Relaxed structures: Si3N4

One point defect at a time was put into Si3N4: N vacancy (site 1 of 4); N vacancy (site 2 of 4). The perfect cell has 28 atoms. Its lattice was held, and the atoms relaxed.

A neutral N vacancy (site 1 of 4) in Si3N4 (P31c), 28-atom cell, spin-polarized, relaxed in PBE (VASP):
27
Lattice="0 0 5.66 7.8092 0 0 3.9046 6.763 0" pbc="T T T"
N 7.81 4.46 0.891
Si 6.189 3.858 1.109
Si 8.058 6.178 1.107
N 6.425 2.138 1.27
Si 9.121 3.347 1.262
N 6.394 6.723 1.31
N 10.432 4.595 1.376
Si 7.491 1.742 2.606
N 5.58 4.45 2.649
N 8.852 6.461 2.648
N 7.815 0.022 2.735
Si 5.546 6.192 2.746
Si 10.393 5.636 2.779
N 3.952 2.259 3.673
Si 4.13 0.552 3.929
Si 5.295 3.324 3.94
Si 2.371 2.939 3.992
N 2.464 0.055 4.133
N 6.621 2.167 4.088
N 2.704 4.648 4.195
N 4.956 0.253 5.444
Si 6.477 1.135 5.52
N 5.08 4.17 5.473
N 7.806 0.012 5.604
Si 1.644 0.585 5.589
N 1.743 2.325 5.551
Si 3.571 5.054 5.638
